Crystal record: KBeSb (P-6m2)

The starting structure is a calculated one from the Alexandria database (agm001414670).

Method
The geometry is from r2SCAN (VASP, 450 eV cutoff) under symmetry constraints. Single-point runs followed with the hybrid HSE06 (VASP) and RPA@r2SCAN (VASP). Values from PBEsol (Quantum ESPRESSO) follow a separate relaxation.

Computing times, on virtual CPUs of a shared Intel Xeon server
Method | k-points | One run
r2SCAN (VASP) | 8×8×5 | not given
PBEsol (Quantum ESPRESSO) | 8×8×5 | 64 s on 1 CPU
rSCAN (GPAW) | 8×8×5 | not given
MN12-L (VASP) | 8×8×5 | not given
HSEsol (VASP) | 4×4×3 | not given
HSE06 (VASP) | 4×4×3 | not given
RPA@r2SCAN (VASP) | n/a | not given
One run is the wall time to compute the 3-atom cell from scratch, at fixed geometry with those k-points, plus any analysis of its bands, orbitals and charges, which differs between methods. Semilocal runs correct the energies, forces and stresses of HSE06 (VASP) for a coarse k-mesh, and a single run's time leaves them out. The RPA's time for a cell covers about twenty starts of its program, on the primitive cell and several k-meshes, which count as one run.

Spin-orbit coupling is left out of the properties listed below, though the crystal holds Sb. The RPA's numerical error is about 5 meV per atom in a crystal with a clear gap and 15 in one without, or at times three times that, so it doesn't resolve smaller differences. The HSE06 k-mesh is coarse, which can put its gap about 0.05 eV off.

Structure
data_KBeSb
_symmetry_space_group_name_H-M 'P-6m2'
_symmetry_Int_Tables_number 187
_cell_length_a 4.215
_cell_length_b 4.215
_cell_length_c 5.432
_cell_angle_alpha 90
_cell_angle_beta 90
_cell_angle_gamma 120
loop_
_atom_site_label
_atom_site_fract_x
_atom_site_fract_y
_atom_site_fract_z
Be1 0.3333 0.6667 0.5
K1 0 0 0
Sb1 0.6667 0.3333 0.5

Stability
At 0 K, r2SCAN finds no imaginary vibration at the zone centre.

Properties
Property | Method and value
Band gap (eV) | r2SCAN gives 0.94, HSE06 gives 1.30, PBEsol gives 0.64
Formation energy (eV/atom) | r2SCAN gives −0.352, PBEsol gives −0.225, RPA@r2SCAN gives −0.373
Volume per atom (Å³) | r2SCAN gives 27.86, PBEsol gives 26.81
Bulk modulus (GPa) | PBEsol gives 34
Harmonic-mean electron mass (m_e) | r2SCAN gives 0.446, HSE06 gives 0.423, PBEsol gives 0.430
Harmonic-mean hole mass (m_e) | r2SCAN gives 0.30, HSE06 gives 0.30, PBEsol gives 0.31
Shear modulus (GPa) | PBEsol gives 25

In r2SCAN the gap is indirect; the valence edge is mainly Sb p and Be p; the conduction edge is mainly Be p.